Crystal record: V2MnNi3Ga2 (Pn-3m)

The starting structure is that of V2MnCo3Ga2 (Pn-3m), with Co replaced by Ni.

Method
VASP relaxed the atoms and the lattice in PBE, with PBE PAW potentials (V_pv, Mn_pv, Ni_pv, Ga_d), a 520 eV cutoff, Gaussian smearing of 0.1 eV and 5×5×5 k-points along the computed cell's own vectors. The spins are collinear and spin–orbit coupling is left out, so no moment has an orbital part. An atom's moment is the part within a sphere round it, so the atoms' moments needn't add up to the cell's.

Computing times, on virtual CPUs of a shared Intel Xeon server
Method | k-points | Work | Runs | Total CPU time
PBE (VASP) | 5×5×5 | 1 cell of 16 atoms, relaxed | 4 | 71 min
A total includes any relaxation, mostly from another method's geometry, and further runs for band edges, spin states, other properties or references, whose cells and meshes can differ.

The PBE formation energy is against the pure elements, each relaxed by the same method, and has no fitted corrections. In a test on known compounds, such values lay typically 0.05 eV per atom from measured enthalpies, and over 0.18 in one case of ten. It doesn't show whether the crystal is stable against other compounds.

Structure
The crystal is cubic, Pn-3m (No. 224, origin choice 1), with a = 5.787 Å. These and the sites are of the conventional cell, and the computed one has 16 atoms.

Element | Site | Position | Spin moment in PBE (μB)
V | 4b | 1/4, 1/4, 1/4 | 0.00
Mn | 2a | 0, 0, 0 | 0.00
Ni | 6d | 0, 0, 1/2 | 0.00
Ga | 4c | 1/4, 1/4, 3/4 | 0.00

Results
Property | Method and value
Net spin moment of the 16-atom cell | PBE gives 0.00 μB
Formation energy | PBE gives −0.261 eV/atom
Volume | PBE gives 12.11 Å³ per atom

In PBE the state given has no atom with a moment of 0.1 μB or more, and no gap or one of under 0.1 eV. Its spins started with sizes of 2.5 μB on V, 4 μB on Mn and 1.5 μB on Ni. The crystal was first relaxed from a start with parallel spins, and two other patterns of signs were then tried at that geometry. Both ended with much the same moments as the first. An order that wasn't tried may lie lower. The relaxation kept the symmetry of the atoms and their starting spins. Any distortions of under 0.02 Å were then averaged out.